Relaxed structures: NiSb

Biaxial strain was applied to NiSb in the (0001) plane. Positive strain is tensile. The atoms and the rest of the lattice relaxed, so that the only stress is the imposed one.

NiSb (P63/mmc), -2% biaxial strain in the (0001) plane, relaxed in r2SCAN (VASP):
{"group": "P6_3/mmc", "cell": {"a": 3.847, "c": 5.221}, "sites": [["Ni", "2a", 0, 0, 0], ["Sb", "2c", "1/3", "2/3", 0.25]]}

NiSb (P63/mmc), -2% biaxial strain in the (0001) plane, relaxed in PBEsol (VASP):
{"group": "P6_3/mmc", "cell": {"a": 3.836, "c": 5.174}, "sites": [["Ni", "2a", 0, 0, 0], ["Sb", "2c", "1/3", "2/3", 0.25]]}

NiSb (P63/mmc), -1% biaxial strain in the (0001) plane, relaxed in r2SCAN (VASP):
{"group": "P6_3/mmc", "cell": {"a": 3.887, "c": 5.174}, "sites": [["Ni", "2a", 0, 0, 0], ["Sb", "2c", "1/3", "2/3", 0.25]]}

NiSb (P63/mmc), +1% biaxial strain in the (0001) plane, relaxed in r2SCAN (VASP):
{"group": "P6_3/mmc", "cell": {"a": 3.965, "c": 5.087}, "sites": [["Ni", "2a", 0, 0, 0], ["Sb", "2c", "1/3", "2/3", 0.25]]}

NiSb (P63/mmc), +2% biaxial strain in the (0001) plane, relaxed in r2SCAN (VASP):
{"group": "P6_3/mmc", "cell": {"a": 4.004, "c": 5.043}, "sites": [["Ni", "2a", 0, 0, 0], ["Sb", "2c", "1/3", "2/3", 0.25]]}

NiSb (P63/mmc), +2% biaxial strain in the (0001) plane, relaxed in rSCAN (VASP):
{"group": "P6_3/mmc", "cell": {"a": 4.001, "c": 5.042}, "sites": [["Ni", "2a", 0, 0, 0], ["Sb", "2c", "1/3", "2/3", 0.25]]}

NiSb (P63/mmc), +2% biaxial strain in the (0001) plane, other dimensions held, relaxed in r2SCAN (VASP):
{"group": "P6_3/mmc", "cell": {"a": 4.004, "c": 5.13}, "sites": [["Ni", "2a", 0, 0, 0], ["Sb", "2c", "1/3", "2/3", 0.25]]}
